Relaxed structures: Al2CTe

The outermost plane of Te on both faces of a (11-20) film of Al2CTe was replaced by S or Se. The film has 16 atoms in its cell. They relaxed, at the in-plane lattice that an earlier step gave it.

A (11-20) film of Al2CTe, about 7 Å thick (on the ordered crystal's own axes), relaxed in PBE (GPAW):
16
Lattice="7.0619 -0.0033 0 -1.8974 6.0545 0 0 0 18.4944" pbc="T T F"
Te 3.711 2.361 5.932
Al 0.962 6.011 6.563
C -0.7 5.19 6.782
Al -0.729 3.316 7.147
Al 2.138 2.777 8.128
Te 2.877 5.314 8.278
Al 0.584 0.106 8.372
C 0.273 2.163 8.364
Al -0.365 3.133 10.123
C -0.675 5.19 10.13
Te 3.826 2.287 10.217
Al 1.189 5.804 10.366
Al 0.22 0.289 11.348
C 0.248 2.162 11.713
Al 1.911 2.984 11.932
Te 2.762 5.388 12.562

A (11-20) film of Al2CTe, about 7 Å thick (on the ordered crystal's own axes), with S for the outermost Te, relaxed in PBE (GPAW):
16
Lattice="7.0619 -0.0033 0 -1.8974 6.0545 0 0 0 19.6308" pbc="T T F"
S 3.36 2.189 6.812
Al 2.819 0.071 7.126
C -0.71 5.232 7.294
Al -0.454 3.445 7.798
Al 2.234 2.705 8.725
Te 2.898 5.286 8.739
Al 0.543 0.092 8.906
C 0.325 2.162 9
C -0.624 5.189 10.631
Al -0.405 3.119 10.725
Te 3.847 2.259 10.892
Al 1.285 5.732 10.906
Al 0.495 0.418 11.833
C 0.238 2.205 12.337
Al 1.87 3.099 12.505
S 2.411 5.217 12.819

A (11-20) film of Al2CTe, about 7 Å thick (on the ordered crystal's own axes), with Se for the outermost Te, relaxed in PBE (GPAW):
16
Lattice="7.0619 -0.0033 0 -1.8974 6.0545 0 0 0 19.6308" pbc="T T F"
Se 3.536 2.261 6.713
Al 2.848 0.025 7.131
C -0.697 5.217 7.324
Al -0.607 3.381 7.758
Al 2.188 2.741 8.707
Te 2.889 5.295 8.788
Al 0.559 0.099 8.922
C 0.297 2.164 8.964
Al -0.39 3.126 10.708
C -0.651 5.191 10.667
Te 3.838 2.268 10.843
Al 1.24 5.768 10.923
Al 0.341 0.353 11.873
C 0.252 2.19 12.307
Al 1.9 3.052 12.499
Se 2.587 5.288 12.918
